Relaxed structures: CaO2

Biaxial strain was applied to CaO2 in the (100) plane. Positive strain is tensile. The atoms and the rest of the lattice relaxed, so that the only stress is the imposed one.

CaO2 (Immm), relaxed in SCAN (VASP):
{"group": "Immm", "cell": {"a": 3.995, "b": 4.167, "c": 4.567}, "sites": [["Ca", "2a", 0, 0, 0], ["O", "4h", 0, 0.1808, 0.5]]}

CaO2 (Immm), -0.75% biaxial strain in the (100) plane, relaxed in r2SCAN (VASP):
{"group": "Immm", "cell": {"a": 4.034, "b": 4.154, "c": 4.546}, "sites": [["Ca", "2a", 0, 0, 0], ["O", "4h", 0, 0.1809, 0.5]]}

CaO2 (Immm), -0.75% biaxial strain in the (100) plane, relaxed in PBEsol (VASP):
{"group": "Immm", "cell": {"a": 4.017, "b": 4.118, "c": 4.52}, "sites": [["Ca", "2a", 0, 0, 0], ["O", "4h", 0, 0.1809, 0.5]]}

CaO2 (Immm), -0.75% biaxial strain in the (100) plane, relaxed in SCAN (VASP):
{"group": "Immm", "cell": {"a": 4.021, "b": 4.135, "c": 4.533}, "sites": [["Ca", "2a", 0, 0, 0], ["O", "4h", 0, 0.1822, 0.5]]}

CaO2 (Immm), -0.75% biaxial strain in the (100) plane, relaxed in LDA (SIESTA):
{"group": "Immm", "cell": {"a": 3.982, "b": 4.028, "c": 4.463}, "sites": [["Ca", "2a", 0, 0, 0], ["O", "4h", 0, 0.1836, 0.5]]}

CaO2 (Immm), -1.5% biaxial strain in the (100) plane, relaxed in r2SCAN (VASP):
{"group": "Immm", "cell": {"a": 4.063, "b": 4.123, "c": 4.512}, "sites": [["Ca", "2a", 0, 0, 0], ["O", "4h", 0, 0.1823, 0.5]]}

CaO2 (Immm), -1.5% biaxial strain in the (100) plane, relaxed in PBEsol (VASP):
{"group": "Immm", "cell": {"a": 4.044, "b": 4.087, "c": 4.486}, "sites": [["Ca", "2a", 0, 0, 0], ["O", "4h", 0, 0.1824, 0.5]]}

CaO2 (Immm), -1.5% biaxial strain in the (100) plane, relaxed in SCAN (VASP):
{"group": "Immm", "cell": {"a": 4.046, "b": 4.104, "c": 4.498}, "sites": [["Ca", "2a", 0, 0, 0], ["O", "4h", 0, 0.1836, 0.5]]}

CaO2 (Immm), -1.5% biaxial strain in the (100) plane, relaxed in LDA (SIESTA):
{"group": "Immm", "cell": {"a": 3.998, "b": 4.007, "c": 4.429}, "sites": [["Ca", "2a", 0, 0, 0], ["O", "4f", 0.1851, 0, 0.5]]}

CaO2 (Immm), -2.25% biaxial strain in the (100) plane, relaxed in r2SCAN (VASP):
{"group": "Immm", "cell": {"a": 4.089, "b": 4.091, "c": 4.478}, "sites": [["Ca", "2a", 0, 0, 0], ["O", "4h", 0, 0.1838, 0.5]]}

CaO2 (Immm), -2.25% biaxial strain in the (100) plane, relaxed in PBEsol (VASP):
{"group": "Immm", "cell": {"a": 4.056, "b": 4.071, "c": 4.452}, "sites": [["Ca", "2a", 0, 0, 0], ["O", "4f", 0.1839, 0, 0.5]]}

CaO2 (Immm), -2.25% biaxial strain in the (100) plane, relaxed in SCAN (VASP):
{"group": "Immm", "cell": {"a": 4.073, "b": 4.075, "c": 4.464}, "sites": [["Ca", "2a", 0, 0, 0], ["O", "4f", 0.1851, 0, 0.5]]}

CaO2 (Immm), -2.25% biaxial strain in the (100) plane, relaxed in LDA (SIESTA):
{"group": "Immm", "cell": {"a": 3.968, "b": 4.033, "c": 4.396}, "sites": [["Ca", "2a", 0, 0, 0], ["O", "4f", 0.1866, 0, 0.5]]}

CaO2 (Immm), -2.25% biaxial strain in the (100) plane, other dimensions held, relaxed in r2SCAN (VASP):
{"group": "Immm", "cell": {"a": 4.008, "b": 4.091, "c": 4.478}, "sites": [["Ca", "2a", 0, 0, 0], ["O", "4h", 0, 0.183, 0.5]]}

CaO2 (Immm), -2.25% biaxial strain in the (100) plane, other dimensions held, relaxed in PBEsol (VASP):
{"group": "Immm", "cell": {"a": 3.989, "b": 4.056, "c": 4.452}, "sites": [["Ca", "2a", 0, 0, 0], ["O", "4h", 0, 0.1832, 0.5]]}

CaO2 (Immm), -2.25% biaxial strain in the (100) plane, other dimensions held, relaxed in SCAN (VASP):
{"group": "Immm", "cell": {"a": 3.996, "b": 4.073, "c": 4.464}, "sites": [["Ca", "2a", 0, 0, 0], ["O", "4h", 0, 0.1843, 0.5]]}

CaO2 (Immm), -2.25% biaxial strain in the (100) plane, other dimensions held, relaxed in LDA (SIESTA):
{"group": "Immm", "cell": {"a": 3.956, "b": 3.968, "c": 4.396}, "sites": [["Ca", "2a", 0, 0, 0], ["O", "4h", 0, 0.1858, 0.5]]}
